Computed properties of CsTe2S6 (R-3m)

CsTe2S6 was modelled from CsTe2O6 (R-3m) by replacing O by S.

PBEsol: plane-wave DFT (our DFT code), gave the structure
rSCAN: meta-GGA DFT (VASP), at the PBEsol geometry

Computing times, on virtual CPUs of a shared Intel Xeon (Granite Rapids) server
Method | k-points | One run
PBEsol (our DFT code) | 5×5×5 | 2.9 min on 1 CPU
rSCAN (VASP) | 5×5×5 | not given
One run is the wall time to compute the 18-atom cell from scratch, at fixed geometry with those k-points, plus any analysis of its bands, orbitals and charges, which differs between methods.

A machine-learned potential finds that this structure, once disturbed, distorts and gains at least 247 meV per atom. The formation energy's elemental references include the S8 molecule. The density of states is a broadened average over interpolated bands, and can be 20% or more from the value at the Fermi level itself.

The crystal is trigonal, R-3m (No. 166, hexagonal axes), with a = 9.098 Å, c = 22.314 Å. Its sites are S 18h (0.3811, 0.1905, 0.0259), 18h (0.0530, 0.5265, 0.1117); Te 9e (0, 1/2, 0), 3b (0, 0, 1/2); Cs 6c (0, 0, 0.1238).

Property | Method and value
Formation energy (eV/atom) | PBEsol gives −0.005
Volume per atom (Å³) | PBEsol gives 29.62
Density of states within 0.4 eV of E_F (states/eV per atom) | PBEsol gives 0.52, rSCAN gives 0.45

It has no band gap in PBEsol, and the states at the Fermi level are mainly S p. The machine-learned potential MACE-MPA-0 has no result, as it relaxes the crystal to another structure.